Relaxed structures: Pb3ZrTi2O9

In Pb3ZrTi2O9, every Ti atom was replaced by Nb, Sn or Hf. Each began in the structure of Pb3ZrTi2O9, and the atoms and the lattice relaxed within its symmetry.

Pb3ZrSn2O9 (P4mm), held on the lattice of Pb3ZrTi2O9, relaxed in PBEsol (doubtful: the result may have an error that comes from the set-up or the analysis):
{"group": "P4mm", "cell": {"a": 3.947, "c": 12.653}, "sites": [["O", "1b", 0.5, 0.5, 0.0102], ["O", "1b", 0.5, 0.5, 0.3503], ["O", "1b", 0.5, 0.5, 0.6797], ["O", "2c", 0, 0.5, 0.1618], ["O", "2c", 0, 0.5, 0.4952], ["O", "2c", 0, 0.5, 0.8268], ["Pb", "1a", 0, 0, 0.035], ["Pb", "1a", 0, 0, 0.373], ["Pb", "1a", 0, 0, 0.7033], ["Sn", "1b", 0.5, 0.5, 0.5234], ["Sn", "1b", 0.5, 0.5, 0.8544], ["Zr", "1b", 0.5, 0.5, 0.1932]]}
